Relaxed structures: LaOF

Films of LaOF with (11-20) faces were cut to different thicknesses. Each has the bulk's composition, and bare surfaces. The in-plane lattice was held at the bulk's, and all atoms relaxed.

The (11-20) surface of LaOF (R-3m), 4.0 Å film, relaxed in PBEsol (Quantum ESPRESSO):
12
Lattice="7.08 -0.0008 0 -2.2779 6.5734 0 0 0 15.0054" pbc="T T F"
F 3.461 2.499 6.454
F 1.341 4.073 6.454
O 5.951 0.783 6.572
O -1.149 5.79 6.572
La 1.077 1.529 6.759
La 3.726 5.043 6.759
La 4.865 1.757 8.246
La -0.062 4.816 8.246
O -0.01 2.503 8.433
O 4.812 4.069 8.433
F 2.48 0.787 8.551
F 2.322 5.786 8.551

The (11-20) surface of LaOF (R-3m), 6.0 Å film, relaxed in PBEsol (Quantum ESPRESSO):
18
Lattice="7.08 -0.0008 0 -2.2779 6.5734 0 0 0 17.0108" pbc="T T F"
F 3.456 2.495 6.473
F 1.347 4.078 6.473
O 5.953 0.757 6.624
La 1.031 1.535 6.616
La 3.772 5.037 6.616
O -1.151 5.816 6.624
F 2.446 0.876 8.505
La 4.864 1.699 8.505
O 0.104 2.466 8.505
O 4.698 4.107 8.505
La -0.062 4.873 8.505
F 2.357 5.696 8.505
O 5.953 0.757 10.386
La 1.031 1.535 10.395
La 3.772 5.037 10.395
O -1.151 5.816 10.386
F 3.456 2.495 10.538
F 1.347 4.078 10.538

The (11-20) surface of LaOF (R-3m), 8.0 Å film, relaxed in PBEsol (Quantum ESPRESSO):
24
Lattice="7.08 -0.0008 0 -2.2779 6.5734 0 0 0 19.0162" pbc="T T F"
F 3.469 2.505 6.462
F 1.333 4.068 6.462
O 5.966 0.772 6.601
O -1.163 5.8 6.601
La 1.051 1.54 6.668
La 3.751 5.032 6.668
La 4.882 1.71 8.399
La -0.08 4.863 8.399
F 2.461 0.853 8.505
O 0.096 2.469 8.524
O 4.707 4.104 8.524
F 2.341 5.72 8.505
O 5.846 0.817 10.493
F 3.48 2.433 10.512
F 1.322 4.139 10.512
O -1.043 5.756 10.493
La 1.059 1.576 10.617
La 3.743 4.996 10.617
La 4.89 1.746 12.348
La -0.088 4.827 12.348
O -0.024 2.513 12.415
O 4.827 4.059 12.415
F 2.472 0.781 12.554
F 2.33 5.792 12.554
